Crystal record: In2B3PSb4 (R3m)

This crystal was modelled from In2Ga3PSb4 (R3m; itself made from GaSb by substitution) by replacing Ga by B.

Method
The geometry is from PBE (VASP, 520 eV cutoff) under symmetry constraints. Values from the machine-learned potential PET-OMat-S follow a separate relaxation.

Computing times, on virtual CPUs of a shared server
Method | k-points | One run
PBE (VASP) | 8×8×8 | 4.3 min on 2 CPUs
rSCAN (VASP) | 8×8×8 | 10 min on 16 CPUs
PET-OMat-S | n/a | under 1 s on 1 CPU
One run is the wall time to compute the 10-atom cell from scratch, at fixed geometry with those k-points, plus any analysis of its bands, orbitals and charges, which differs between methods.

An atom moved by 1.5 Å as the cell relaxed, so its bonds may not be those that it was built with. The cell's proportions changed by 59% as it relaxed. A machine-learned potential finds that this structure, once disturbed, distorts and gains at least 16 meV per atom. The density of states is a broadened average over interpolated bands, and can be 20% or more from the value at the Fermi level itself. The formation energy's elemental references include orthorhombic P.

Structure
The crystal is trigonal (R3m). Its primitive cell in JSON:
{"lattice_angstrom": [[0.0, 1.7041, -2.9516], [0.0, -3.4082, 0.0], [-22.1695, 0.0, 1.9677]], "species": ["P", "B", "B", "B", "In", "In", "Sb", "Sb", "Sb", "Sb"], "fractional": [[0.3121, 0.156, 0.4681], [0.9953, 0.9977, 0.993], [0.627, 0.8135, 0.4406], [0.3698, 0.1849, 0.5547], [0.7871, 0.3936, 0.1807], [0.1624, 0.5812, 0.7436], [0.6934, 0.3467, 0.0401], [0.5569, 0.7785, 0.3354], [0.0681, 0.534, 0.6021], [0.9278, 0.9639, 0.8917]]}

Properties
Property | PBE | PET-OMat-S
Formation energy (eV/atom) | 0.247 | 0.273
Volume per atom (Å³) | 22.30 | 22.60
Density of states at E_F (states/eV per atom) | 0.35 | n/a

It has no band gap in PBE.

Stability
At 0 K, PET-OMat-S finds a vibration that is very soft or unstable. In PBE it is unstable against its elements.